Mg2RhAu3Zn10 (Cm)

Mg2RhAu3Zn10 was built from MgPd2Zn5 (Immm) by replacing 75% of the Pd by Au in an ordered pattern, then replacing Pd by Rh.

Method
r2SCAN: meta-GGA DFT (our DFT code), gave the structure
PET-OMat-S: machine-learned potential, relaxed for itself

Computing times, on virtual CPUs of a shared AMD EPYC server
Method | k-points | One run
r2SCAN (our DFT code) | 5×5×5 | 3.7 min on 1 CPU
r2SCAN (VASP) | 5×5×5 | not given
r2SCAN (our DFT code, second run) | 5×5×5 | 2.1 min on 1 CPU
HSE06 (our DFT code) | 5×5×5 | 1.8 min on 8 CPUs
PET-OMat-S | n/a | under 1 s on 1 CPU
One run is the wall time to compute the 16-atom cell from scratch, at fixed geometry with those k-points, plus any analysis of its bands, orbitals and charges, which differs between methods.

The density of states is a broadened average over interpolated bands, and can be 20% or more from the value at the Fermi level itself.

Properties
Method | Formation energy (eV/atom) | Volume per atom (Å³) | Density of states within 0.4 eV of E_F (states/eV per atom)
r2SCAN | −0.224 | 15.67 | 0.30
PET-OMat-S | −0.231 | 16.28 | n/a

It has no band gap in r2SCAN. It has none in HSE06 either.

Structure
The crystal is monoclinic (Cm). Its primitive cell in fractional coordinates:
a, b, c = 5.918, 6.709, 6.709 Å; α, β, γ = 78.75°, 77.41°, 77.41°
Mg 0.9981 0.9945 0.9945
Mg 0.5064 0.996 0.996
Zn 0.5084 0.4988 0.4988
Zn 0.9932 0.4995 0.4995
Zn 0.1731 0.4228 0.8455
Zn 0.6904 0.4245 0.8491
Zn 0.8161 0.5954 0.143
Zn 0.3153 0.5863 0.1537
Zn 0.6904 0.8491 0.4245
Zn 0.1731 0.8455 0.4228
Zn 0.3153 0.1537 0.5863
Zn 0.8161 0.143 0.5954
Au 0.3648 0.768 0.768
Au 0.6354 0.2306 0.2306
Au 0.1358 0.2289 0.2289
Rh 0.8678 0.7633 0.7633